Relaxed structures: MgAl2ZrO6

In MgAl2ZrO6, every Mg atom was replaced by Ca, Ba or Pb. Each began in the structure of MgAl2ZrO6, and the atoms and the lattice relaxed within its symmetry.

BaAl2ZrO6 (R32), unstable to distortion according to a learned potential, relaxed in PBE (VASP):
{"group": "R32", "cell": {"a": 5.388, "c": 13.272}, "sites": [["Al", "6c", 0, 0, 0.2449], ["Ba", "3b", 0, 0, 0.5], ["O", "9d", 0, 0.3853, 0], ["O", "9e", 0, 0.5351, 0.5], ["Zr", "3a", 0, 0, 0]]}
